Relaxed structures: Mn4Cu

Films of Mn4Cu with (10-11) faces were cut to different thicknesses. Each has the bulk's composition, and bare surfaces. Indices refer to the conventional cell of the ordered crystal (R-3m). On the cubic axes of the simpler crystal in which Mn and Cu aren't told apart, (10-11) is of the type {733}. The in-plane lattice was held at the bulk's, and all atoms relaxed.

Mn4Cu (R-3m), relaxed in PBEsol (Quantum ESPRESSO):
{"group": "R-3m", "cell": {"a": 2.45, "c": 30.497}, "sites": [["Cu", "3a", 0, 0, 0], ["Mn", "6c", 0, 0, 0.2007], ["Mn", "6c", 0, 0, 0.4038]]}

The (10-11) surface of Mn4Cu (R-3m), 4.2 Å film, relaxed in PBEsol (Quantum ESPRESSO) (doubtful):
10
Lattice="2.4495 0 0 -1.2248 10.1889 0 0 0 16.8267" pbc="T T F"
Mn 1.225 7.724 6.99
Mn 0 3.77 7.14
Cu 0 9.926 7.289
Mn 1.225 5.834 7.686
Mn 0 1.86 7.863
Mn 0 7.888 8.964
Mn 1.225 3.914 9.141
Cu 1.225 10.011 9.537
Mn 0 5.979 9.687
Mn 1.225 2.024 9.836

The (10-11) surface of Mn4Cu (R-3m), 6.4 Å film, relaxed in PBEsol (Quantum ESPRESSO) (doubtful):
15
Lattice="2.4495 0 0 -1.2248 10.1889 0 0 0 18.9436" pbc="T T F"
Mn 1.225 7.795 6.823
Mn 0 3.844 7.07
Cu 0 10.004 7.305
Mn 1.225 5.91 7.701
Mn 0 1.957 7.99
Mn 0 7.771 8.786
Mn 1.225 3.815 9.086
Cu 1.225 9.895 9.472
Mn 0 5.786 9.858
Mn 1.225 1.83 10.157
Mn 1.225 7.644 10.954
Mn 0 3.691 11.243
Cu 0 9.786 11.639
Mn 1.225 5.757 11.874
Mn 0 1.806 12.121

The (10-11) surface of Mn4Cu (R-3m), 8.5 Å film, relaxed in PBEsol (Quantum ESPRESSO) (doubtful):
20
Lattice="2.4495 0 0 -1.2248 10.1889 0 0 0 21.0605" pbc="T T F"
Mn 1.225 7.82 6.779
Mn 0 3.869 7.098
Cu 0 10.043 7.285
Mn 1.225 5.921 7.719
Mn 0 1.982 8.08
Mn 0 7.853 8.727
Mn 1.225 3.839 9.105
Cu 1.225 9.93 9.465
Mn 0 5.84 9.818
Mn 1.225 1.84 10.246
Mn 1.225 7.614 10.815
Mn 0 3.614 11.242
Cu 0 9.713 11.595
Mn 1.225 5.615 11.956
Mn 0 1.602 12.334
Mn 0 7.472 12.98
Mn 1.225 3.533 13.341
Cu 1.225 9.6 13.775
Mn 0 5.585 13.963
Mn 1.225 1.634 14.282
